Orthorhombic Mo2VReS8 from first principles

The starting structure is that of MoS2 (P6_3/mmc), with 1/4 of the Mo replaced by V and 1/4 of the Mo replaced by Re in one ordered arrangement.

We optimised the atoms and lattice with plane-wave r2SCAN+D3(BJ) in VASP, keeping the symmetry. We then ran the hybrid HSE06 (VASP) on the result. For comparison we relaxed it with the machine-learned potential PET-OMat-S+D3(BJ).

Computing times, on virtual CPUs of a shared Intel Xeon server
Method | k-points | One run
r2SCAN+D3(BJ) (VASP) | 9×9×9 | 4.6 min on 12 CPUs
r2SCAN+rVV10 (VASP) | 9×9×9 | 8.2 min on 6 CPUs
HSE06 (VASP) | 5×5×5 | 5.9 h on 16 CPUs
PET-OMat-S+D3(BJ) | n/a | under 1 s on 1 CPU
One run is the wall time to compute the 12-atom cell from scratch, at fixed geometry with those k-points, plus any analysis of its bands, orbitals and charges, which differs between methods.

The HSE06 k-mesh misses a band edge, which was reached by a step of 0.09 eV along the r2SCAN+D3(BJ) bands. Spin-orbit coupling is left out of the properties listed below, though the crystal holds Re. The formation energy's elemental references include the S8 molecule.

Orthorhombic, Imm2 (No. 44), with a = 3.140 Å, b = 24.566 Å, c = 5.450 Å
S 4d (0, 0.0615, 0.661), 4d (0, 0.1864, 0.334), 4d (0, 0.3136, 0.334), 4d (0, 0.4388, 0.670)
V 2a (0, 0, 0.334)
Mo 4d (0, 0.2500, 0.667)
Re 2b (0, 1/2, 0.334)

Property | Method and value
Band gap (eV) | r2SCAN+D3(BJ) gives 0.63, HSE06 gives 1.10
Formation energy (eV/atom) | r2SCAN+D3(BJ) gives −1.011, PET-OMat-S+D3(BJ) gives −0.952
Volume per atom (Å³) | r2SCAN+D3(BJ) gives 17.52, PET-OMat-S+D3(BJ) gives 17.18
Bulk modulus (GPa) | PET-OMat-S+D3(BJ) gives 56
Harmonic-mean electron mass (m_e) | r2SCAN+D3(BJ) gives 0.735

In r2SCAN+D3(BJ) the gap is indirect; the valence edge is mainly V d, Mo d and S p; the conduction edge is mainly V d and Re d.

At 0 K, PET-OMat-S+D3(BJ) finds no imaginary vibration in a supercell of 48 atoms.